Relaxed structures: SiO2

The crystal structure of SiO2 was changed from Pa-3 to anatase, fluorite or rutile. The composition was held, and the atoms and the lattice relaxed within each structure's symmetry.

SiO2 (Pa-3), relaxed in r2SCAN-L (VASP):
{"group": "Pa-3", "cell": {"a": 4.451}, "sites": [["O", "8c", 0.1557, 0.6557, 0.8443], ["Si", "4a", 0, 0, 0]]}

SiO2 (I41/amd), relaxed in r2SCAN-L (VASP):
{"group": "I4_1/amd", "origin": 2, "cell": {"a": 3.493, "c": 8.456}, "sites": [["O", "8e", 0, 0.25, 0.0833], ["Si", "4a", 0, 0.25, 0.875]]}

SiO2 (Fm-3m), unstable to distortion according to a learned potential, relaxed in r2SCAN-L (VASP):
{"group": "Fm-3m", "cell": {"a": 4.543}, "sites": [["O", "8c", 0.25, 0.25, 0.25], ["Si", "4a", 0, 0, 0]]}

SiO2 (P42/mnm), relaxed in HSE06 (our DFT code):
{"group": "P4_2/mnm", "cell": {"a": 4.18, "c": 2.662}, "sites": [["O", "4f", 0.1937, 0.8063, 0.5], ["Si", "2a", 0, 0, 0]]}

SiO2 (P42/mnm), relaxed in r2SCAN-L (VASP):
{"group": "P4_2/mnm", "cell": {"a": 4.188, "c": 2.679}, "sites": [["O", "4f", 0.1938, 0.8062, 0.5], ["Si", "2a", 0, 0, 0]]}
